Crystal record: Hf3CrCo5Ni3 (R3m)

The starting structure is that of Zr3MnCo8 (R3m), with Mn replaced by Cr, the Co on one of its sites replaced by Ni, and Zr replaced by Hf.

VASP relaxed the atoms and the lattice in PBE, with PBE PAW potentials (Cr_pv, Co, Ni_pv, Hf_pv), a 520 eV cutoff, Gaussian smearing of 0.1 eV and 7×7×7 k-points along the computed cell's own vectors. The spins are collinear and spin–orbit coupling is left out, so no moment has an orbital part. An atom's moment is the part within a sphere round it, so the atoms' moments needn't add up to the cell's. In a test, such moments on V to Ni lay typically 0.2 to 0.4 μB from measured ordered moments. In a test, a search of spin orders like the one below ended with antiparallel spins for three in four known antiferromagnets, and with parallel ones for seven in eight ferromagnets.

Computing times, on virtual CPUs of a shared server
Method | k-points | Work | Runs | Total CPU time
PBE (VASP) | 7×7×7 | 1 cell of 12 atoms, relaxed | 5 | 9.7 h
A total includes any relaxation, mostly from another method's geometry, and further runs for band edges, spin states, other properties or references, whose cells and meshes can differ.

The PBE formation energy is against the pure elements, each relaxed by the same method, and has no fitted corrections. In a test on known compounds, such values lay typically 0.05 eV per atom from measured enthalpies, and over 0.18 in one case of ten. It doesn't show whether the crystal is stable against other compounds.

Net spin moment of the 12-atom cell: PBE gives 5.90 μB
Formation energy: PBE gives −0.295 eV/atom
Volume: PBE gives 13.16 Å³ per atom

In PBE the state given has parallel spins, and no gap or one of under 0.1 eV. Its spins started with sizes of 3 μB on Cr, 2.5 μB on Co and 1.5 μB on Ni. The crystal was first relaxed from a start with parallel spins, and two other patterns of signs were then tried at that geometry. The first state is the one given. The nearest other had antiparallel spins that cancel, and lay 2 meV per atom of Co or Cr above it. So small a difference leaves the true order open. The relaxation kept the symmetry of the atoms and their starting spins. Any distortions of under 0.02 Å were then averaged out.

The crystal is trigonal (R3m). Its 12-atom cell in extended XYZ format, in Å:
12
Lattice="-4.8113 0 0 2.4057 -4.1667 0 2.4057 1.3889 7.8754" pbc="T T T"
Cr 0 -2.778 4.84
Co -1.195 -0.69 6.402
Co 2.406 -2.787 6.402
Co 0 0 4.482
Co 0 -2.778 0.484
Co 1.195 -0.69 6.402
Ni -1.201 -3.471 2.478
Ni 0 -1.391 2.478
Ni 1.201 -3.471 2.478
Hf -2.406 -1.389 0.999
Hf 0 -2.778 7.694
Hf 2.406 -1.389 4.085

Spin moments in μB, in the same order of atoms:
PBE: 2.96 0.54 0.54 0.94 0.02 0.54 0.11 0.11 0.11 −0.08 −0.04 −0.02